Relaxed structures: AlInN2

One point defect at a time was put into AlInN2: In-on-Al antisite; Al-on-In antisite. The perfect cell has 28 atoms. Its lattice was held, and the atoms relaxed.

A neutral Al-on-In antisite in AlInN2 (R-3m), 28-atom cell, relaxed in PBEsol (GPAW):
{"group": "R-3", "cell": {"a": 8.138, "c": 15.261}, "sites": [["Al", "3a", 0, 0, 0], ["Al", "3b", 0, 0, 0.5], ["Al", "18f", 0.0488, 0.2344, 0.6642], ["In", "18f", 0.0491, 0.2408, 0.1662], ["N", "6c", 0, 0, 0.2605], ["N", "18f", 0.0472, 0.2252, 0.4113], ["N", "18f", 0.0498, 0.2404, 0.9285]]}
